CsRb3Pb4Br12 (Im-3m)

This crystal was modelled from CsPbBr3 (Pm-3m) by replacing 75% of the Cs by Rb in an ordered pattern.

Method
Structure relaxed by HSE06 in the program VASP. Also run on that structure: SCAN (VASP). Relaxed separately: r2SCAN (VASP) and the machine-learned potential PET-OMAD-S.

Computing times, on virtual CPUs of a shared Intel Xeon server
Method | k-points | One run
HSE06 (VASP) | 2×2×2 | 8.2 min on 16 CPUs
r2SCAN (VASP) | 3×3×3 | 5.6 min on 4 CPUs
SCAN (VASP) | 3×3×3 | 7.9 min on 2 CPUs
mTASK (VASP) | 3×3×3 | 8 min on 2 CPUs
DD-r2SCANH (VASP) | 2×2×2 | 5.1 min on 16 CPUs
PET-OMAD-S | n/a | under 1 s on 1 CPU
One run is the wall time to compute the 20-atom cell from scratch, at fixed geometry with those k-points, plus any analysis of its bands, orbitals and charges, which differs between methods. One run of DD-r2SCANH (VASP) leaves out the run for its permittivity. Semilocal runs correct the energies, forces and stresses of HSE06 (VASP) for a coarse k-mesh, and a single run's time leaves them out.

A machine-learned potential finds that this structure, once disturbed, distorts and gains at least 37 meV per atom. Spin-orbit coupling is left out of the properties listed below, though the crystal holds Pb. The formation energy's elemental references include the Br2 molecule. The HSE06 k-mesh is coarse, which can put its gap about 0.05 eV off.

Structure
The crystal is cubic, Im-3m (No. 229), with a = 11.892 Å. Its sites are Br 24h (0, 0.2510, 0.2510); Rb 6b (0, 0, 1/2); Cs 2a (0, 0, 0); Pb 8c (1/4, 1/4, 1/4). Pb has 6 Br at 2.97 Å.

Stability
At 0 K, PET-OMAD-S finds it unstable, with imaginary vibration at the zone centre (down to 41i cm⁻¹).

Properties
Property | Method and value
Band gap (eV) | HSE06 gives 2.32, r2SCAN gives 2.03, SCAN gives 1.99
Formation energy (eV/atom) | HSE06 gives −1.406, r2SCAN gives −1.543, PET-OMAD-S gives −1.342
Volume per atom (Å³) | HSE06 gives 42.05, r2SCAN gives 41.57, PET-OMAD-S gives 40.35
Harmonic-mean electron mass (m_e) | HSE06 gives 0.220, r2SCAN gives 0.224, SCAN gives 0.223
Harmonic-mean hole mass (m_e) | HSE06 gives 0.17, r2SCAN gives 0.17, SCAN gives 0.17

In HSE06 the gap is direct in this ordered cell; the valence edge is mainly Br p and Pb s; the conduction edge is mainly Pb p. mTASK in the program VASP disagrees on the band gap, giving 3.14 eV. The hybrid DD-r2SCANH in the program VASP disagrees on the band gap, giving 3.03 eV.